Tetragonal MoNb2CN2 from first principles

MoNb2CN2 was modelled from TiNb2CN2 (I4/mmm; itself made from NbN by substitution) by replacing Ti by Mo.

Our DFT code relaxed the cell in r2SCAN, with our DFT code's soft PAW datasets, plane waves to 500 eV, Gaussian smearing of 0.1 eV. A copy was also relaxed with the hybrid HSE06 (our DFT code).

Computing times, on virtual CPUs of a shared AMD EPYC server
Method | k-points | One run
r2SCAN (our DFT code) | 11×11×11 | 34 s on 1 CPU
r2SCAN+D3(BJ)+SOC (our DFT code) | 11×11×11 | 68 s on 1 CPU
HSE06 (our DFT code) | 9×9×9 | 33 s on 4 CPUs
HISS (our DFT code) | 9×9×9 | 37 s on 4 CPUs
One run is the wall time to compute the 6-atom cell from scratch, at fixed geometry with those k-points, plus any analysis of its bands, orbitals and charges, which differs between methods.

A machine-learned potential finds that this structure, once disturbed, distorts and gains at least 33 meV per atom. The formation energy's elemental references include diamond-cubic C. The plasma energy is the unscreened one, from the bands' slopes on the Fermi surface, which was sampled on a fine grid of its own, and not on the k-mesh. It is not the plasmon's energy, which is shifted by transitions between bands. Among metals that have been measured, Drude fits to optical data mostly come within 10% of such values for simple and noble metals. They are up to about 40% lower for transition metals and their compounds, and lower still for strongly correlated ones. The mean over directions is a root mean square, and can be far from the value in any one direction: here the values in the basal plane and along c differ by a factor of up to 1.8. The product ρλ of resistivity and mean free path follows from the Fermi surface alone, which was sampled on a fine grid of its own, and not on the k-mesh. It assumes one mean free path λ for all electrons, and gives neither ρ nor λ by itself. The smaller it is, the less resistivity a thin film's or wire's surfaces add. As a guide to real films it is rough: among metals that have been measured, fits to resistivity against thickness match it for some, and are larger for most, at times tenfold. The mean over directions is a harmonic one, and can be far from the value in any one direction: here the values in the basal plane and along c differ by a factor of up to 2.3. HSE06 tends to make a metal's bands too wide and its moments too large, so a GGA is often nearer to measurement.

data_MoNb2CN2
_symmetry_space_group_name_H-M 'I4/mmm'
_symmetry_Int_Tables_number 139
_cell_length_a 3.106
_cell_length_b 3.106
_cell_length_c 13.361
_cell_angle_alpha 90
_cell_angle_beta 90
_cell_angle_gamma 90
loop_
_atom_site_label
_atom_site_fract_x
_atom_site_fract_y
_atom_site_fract_z
C1 0 0 0.5
N1 0 0 0.1683
Mo1 0 0 0
Nb1 0 0 0.3445

At 0 K, the machine-learned potential MACE-MPA-0 finds it unstable, with imaginary vibration in a supercell of 24 atoms (down to 41i cm⁻¹).

Property | Method and value
Formation energy (eV/atom) | r2SCAN gives −0.715, HSE06 gives −0.644
Volume per atom (Å³) | r2SCAN gives 10.74, HSE06 gives 10.53
Drude plasma energy (mean over directions), in eV | r2SCAN gives 7.62
Resistivity times mean free path, ρλ (mean over directions), in 10⁻¹⁶ Ω m² | r2SCAN gives 5.93

It has no band gap in r2SCAN, and the states at the Fermi level are mainly Nb d and Mo d. It has none in HSE06 or HISS either. GAM in the program VASP disagrees on the formation energy, giving −0.022 eV/atom.